Relaxed structures: Cu3Al5

One point defect at a time was put into Cu3Al5: Al vacancy (site 2 of 4); Al-on-Cu antisite (site 1 of 2). The perfect cell has 32 atoms. Its lattice was held, and the atoms relaxed.

Cu3Al5 (Pmm2), relaxed in PBE (VASP):
{"group": "Pmm2", "cell": {"a": 3.804, "b": 5.636, "c": 5.392}, "sites": [["Al", "1a", 0, 0, 0.5295], ["Al", "1b", 0, 0.5, 0.4988], ["Al", "1b", 0, 0.5, 0.9879], ["Al", "2h", 0.5, 0.243, 0.2403], ["Cu", "1a", 0, 0, 0.0139], ["Cu", "2h", 0.5, 0.2537, 0.7446]]}

A neutral Al vacancy (site 2 of 4) in Cu3Al5 (Pmm2), 32-atom cell, relaxed in PBE (VASP):
{"group": "Fmm2", "cell": {"a": 11.272, "b": 15.216, "c": 10.783}, "sites": [["Al", "4a", 0, 0, 0.0021], ["Al", "4a", 0, 0, 0.2928], ["Al", "4a", 0, 0, 0.7547], ["Al", "8b", 0.25, 0.25, 0.4877], ["Al", "8c", 0, 0.248, 0.9992], ["Al", "8c", 0, 0.2498, 0.7538], ["Al", "8d", 0.2449, 0, 0.4816], ["Al", "16e", 0.1238, 0.1218, 0.6238], ["Al", "16e", 0.1273, 0.1213, 0.1329], ["Cu", "8b", 0.25, 0.25, 0.2393], ["Cu", "8d", 0.2456, 0, 0.7425], ["Cu", "16e", 0.1231, 0.1254, 0.8771], ["Cu", "16e", 0.1268, 0.1292, 0.3769]]}

A neutral Al-on-Cu antisite (site 1 of 2) in Cu3Al5 (Pmm2), 32-atom cell, relaxed in PBE (VASP):
{"group": "Fmm2", "cell": {"a": 11.272, "b": 15.216, "c": 10.783}, "sites": [["Al", "4a", 0, 0, 0.0036], ["Al", "4a", 0, 0, 0.25], ["Al", "4a", 0, 0, 0.7343], ["Al", "8b", 0.25, 0.25, 0.0062], ["Al", "8b", 0.25, 0.25, 0.2487], ["Al", "8c", 0, 0.2485, 0.2328], ["Al", "8d", 0.2454, 0, 0.5052], ["Al", "8d", 0.2498, 0, 0.7504], ["Al", "16e", 0.1212, 0.1275, 0.3808], ["Al", "16e", 0.1229, 0.127, 0.8767], ["Cu", "4a", 0, 0, 0.4943], ["Cu", "8c", 0, 0.2476, 0.9923], ["Cu", "16e", 0.1259, 0.1261, 0.6261], ["Cu", "16e", 0.1271, 0.1233, 0.1281]]}
